Relaxed structures: GeSi5C6

One point defect at a time was put into GeSi5C6: C vacancy (site 1 of 6); Si vacancy (site 3 of 5); Cu interstitial. The perfect cell has 48 atoms. Its lattice was held, and the atoms relaxed.

A neutral C vacancy (site 1 of 6) in GeSi5C6 (P3m1), 48-atom cell, relaxed in r2SCAN (VASP):
{"group": "P3m1", "cell": {"a": 6.204, "c": 15.242}, "sites": [["C", "1a", 0, 0, 0.3733], ["C", "1b", "1/3", "2/3", 0.2095], ["C", "1b", "1/3", "2/3", 0.5384], ["C", "1c", "2/3", "1/3", 0.0445], ["C", "1c", "2/3", "1/3", 0.7025], ["C", "3d", 0.1667, 0.3335, 0.702], ["C", "3d", 0.1679, 0.3358, 0.0445], ["C", "3d", 0.3332, 0.1666, 0.5386], ["C", "3d", 0.3333, 0.1666, 0.2089], ["C", "3d", 0.5001, 0.0003, 0.3734], ["C", "3d", 0.5007, 0.0015, 0.8801], ["Ge", "1c", "2/3", "1/3", 0.8326], ["Ge", "3d", 0.164, 0.3279, 0.8328], ["Si", "1a", 0, 0, 0.0082], ["Si", "1a", 0, 0, 0.4975], ["Si", "1b", "1/3", "2/3", 0.3333], ["Si", "1b", "1/3", "2/3", 0.663], ["Si", "1c", "2/3", "1/3", 0.1684], ["Si", "3d", 0.0003, 0.5001, 0.4975], ["Si", "3d", 0.1665, 0.333, 0.1686], ["Si", "3d", 0.3334, 0.1667, 0.6622], ["Si", "3d", 0.3336, 0.1668, 0.3327], ["Si", "3d", 0.5, 0.0001, 0.0034]]}

A neutral C vacancy (site 1 of 6) in GeSi5C6 (P3m1), 48-atom cell, relaxed in PBEsol (VASP):
{"group": "P3m1", "cell": {"a": 6.208, "c": 15.247}, "sites": [["C", "1a", 0, 0, 0.0444], ["C", "1a", 0, 0, 0.7027], ["C", "1b", "1/3", "2/3", 0.3733], ["C", "1c", "2/3", "1/3", 0.2093], ["C", "1c", "2/3", "1/3", 0.5386], ["C", "3d", 0.0001, 0.5, 0.7025], ["C", "3d", 0.1667, 0.3334, 0.2088], ["C", "3d", 0.1668, 0.3335, 0.5387], ["C", "3d", 0.3316, 0.1658, 0.8799], ["C", "3d", 0.3331, 0.1665, 0.3734], ["C", "3d", 0.5012, 0.0023, 0.0441], ["Ge", "1a", 0, 0, 0.8323], ["Ge", "3d", 0.0053, 0.5026, 0.8329], ["Si", "1a", 0, 0, 0.1685], ["Si", "1b", "1/3", "2/3", 0.0079], ["Si", "1b", "1/3", "2/3", 0.4975], ["Si", "1c", "2/3", "1/3", 0.3332], ["Si", "1c", "2/3", "1/3", 0.6633], ["Si", "3d", 0.0006, 0.5003, 0.1685], ["Si", "3d", 0.1666, 0.3331, 0.3327], ["Si", "3d", 0.1667, 0.3334, 0.6623], ["Si", "3d", 0.3331, 0.1666, 0.0033], ["Si", "3d", 0.3337, 0.1668, 0.4976]]}

A neutral Si vacancy (site 3 of 5) in GeSi5C6 (P3m1), 48-atom cell, relaxed in r2SCAN (VASP):
{"group": "P3m1", "cell": {"a": 6.204, "c": 15.242}, "sites": [["C", "1a", 0, 0, 0.0367], ["C", "1a", 0, 0, 0.7038], ["C", "1b", "1/3", "2/3", 0.3804], ["C", "1b", "1/3", "2/3", 0.8788], ["C", "1c", "2/3", "1/3", 0.2076], ["C", "1c", "2/3", "1/3", 0.5386], ["C", "3d", 0.0001, 0.5, 0.7025], ["C", "3d", 0.1658, 0.3316, 0.5399], ["C", "3d", 0.196, 0.3921, 0.214], ["C", "3d", 0.3334, 0.1667, 0.3728], ["C", "3d", 0.3346, 0.1673, 0.8789], ["C", "3d", 0.5003, 0.0007, 0.0419], ["Ge", "1a", 0, 0, 0.8341], ["Ge", "3d", 0.5003, 0.0007, 0.833], ["Si", "1b", "1/3", "2/3", 0.0019], ["Si", "1b", "1/3", "2/3", 0.502], ["Si", "1c", "2/3", "1/3", 0.3318], ["Si", "1c", "2/3", "1/3", 0.6631], ["Si", "3d", 0.166, 0.332, 0.6638], ["Si", "3d", 0.1689, 0.3378, 0.3353], ["Si", "3d", 0.3291, 0.1645, 0.0028], ["Si", "3d", 0.3332, 0.1666, 0.4983], ["Si", "3d", 0.503, 0.006, 0.1628]]}

A neutral Si vacancy (site 3 of 5) in GeSi5C6 (P3m1), 48-atom cell, relaxed in PBEsol (VASP):
{"group": "P3m1", "cell": {"a": 6.208, "c": 15.247}, "sites": [["C", "1a", 0, 0, 0.037], ["C", "1a", 0, 0, 0.7042], ["C", "1b", "1/3", "2/3", 0.3806], ["C", "1b", "1/3", "2/3", 0.8784], ["C", "1c", "2/3", "1/3", 0.2077], ["C", "1c", "2/3", "1/3", 0.5387], ["C", "3d", 0.0001, 0.5, 0.7027], ["C", "3d", 0.1657, 0.3314, 0.54], ["C", "3d", 0.1958, 0.3916, 0.2139], ["C", "3d", 0.3334, 0.1667, 0.3728], ["C", "3d", 0.3345, 0.1673, 0.8787], ["C", "3d", 0.5004, 0.0007, 0.0416], ["Ge", "1a", 0, 0, 0.8341], ["Ge", "3d", 0.5003, 0.0006, 0.8329], ["Si", "1b", "1/3", "2/3", 0.0017], ["Si", "1b", "1/3", "2/3", 0.5023], ["Si", "1c", "2/3", "1/3", 0.3319], ["Si", "1c", "2/3", "1/3", 0.6631], ["Si", "3d", 0.166, 0.3319, 0.6639], ["Si", "3d", 0.169, 0.338, 0.3353], ["Si", "3d", 0.3296, 0.1648, 0.0027], ["Si", "3d", 0.3332, 0.1666, 0.4983], ["Si", "3d", 0.5031, 0.0062, 0.1628]]}

A neutral Cu interstitial in GeSi5C6 (P3m1), 48-atom cell, spin-polarized, relaxed in r2SCAN (VASP):
{"group": "P3m1", "cell": {"a": 6.204, "c": 15.242}, "sites": [["C", "1a", 0, 0, 0.3744], ["C", "1a", 0, 0, 0.887], ["C", "1b", "1/3", "2/3", 0.2106], ["C", "1b", "1/3", "2/3", 0.5386], ["C", "1c", "2/3", "1/3", 0.0479], ["C", "1c", "2/3", "1/3", 0.7043], ["C", "3d", 0.0003, 0.5001, 0.3737], ["C", "3d", 0.1668, 0.3337, 0.0474], ["C", "3d", 0.1711, 0.3422, 0.7012], ["C", "3d", 0.3331, 0.1666, 0.2107], ["C", "3d", 0.3345, 0.1673, 0.5374], ["C", "3d", 0.5024, 0.0048, 0.8848], ["Cu", "1a", 0, 0, 0.7511], ["Ge", "1c", "2/3", "1/3", 0.8347], ["Ge", "3d", 0.173, 0.3459, 0.8414], ["Si", "1a", 0, 0, 0.0095], ["Si", "1a", 0, 0, 0.4975], ["Si", "1b", "1/3", "2/3", 0.3333], ["Si", "1b", "1/3", "2/3", 0.6615], ["Si", "1c", "2/3", "1/3", 0.1714], ["Si", "3d", 0.0015, 0.5007, 0.4967], ["Si", "3d", 0.1668, 0.3335, 0.1711], ["Si", "3d", 0.3331, 0.1665, 0.3336], ["Si", "3d", 0.3454, 0.1727, 0.6584], ["Si", "3d", 0.5007, 0.0014, 0.0091]]}

A neutral Cu interstitial in GeSi5C6 (P3m1), 48-atom cell, spin-polarized, relaxed in PBEsol (VASP):
{"group": "P3m1", "cell": {"a": 6.208, "c": 15.247}, "sites": [["C", "1a", 0, 0, 0.3744], ["C", "1a", 0, 0, 0.8864], ["C", "1b", "1/3", "2/3", 0.2104], ["C", "1b", "1/3", "2/3", 0.5387], ["C", "1c", "2/3", "1/3", 0.0479], ["C", "1c", "2/3", "1/3", 0.7049], ["C", "3d", 0.0003, 0.5001, 0.3737], ["C", "3d", 0.1668, 0.3336, 0.0472], ["C", "3d", 0.1711, 0.3423, 0.7018], ["C", "3d", 0.333, 0.1665, 0.2106], ["C", "3d", 0.3345, 0.1673, 0.5374], ["C", "3d", 0.5026, 0.0051, 0.8847], ["Cu", "1a", 0, 0, 0.7503], ["Ge", "1c", "2/3", "1/3", 0.8348], ["Ge", "3d", 0.1731, 0.3463, 0.8413], ["Si", "1a", 0, 0, 0.0092], ["Si", "1a", 0, 0, 0.4977], ["Si", "1b", "1/3", "2/3", 0.3333], ["Si", "1b", "1/3", "2/3", 0.6616], ["Si", "1c", "2/3", "1/3", 0.1715], ["Si", "3d", 0.0016, 0.5008, 0.4968], ["Si", "3d", 0.1667, 0.3334, 0.171], ["Si", "3d", 0.3331, 0.1665, 0.3336], ["Si", "3d", 0.3457, 0.1729, 0.6585], ["Si", "3d", 0.5007, 0.0014, 0.0091]]}
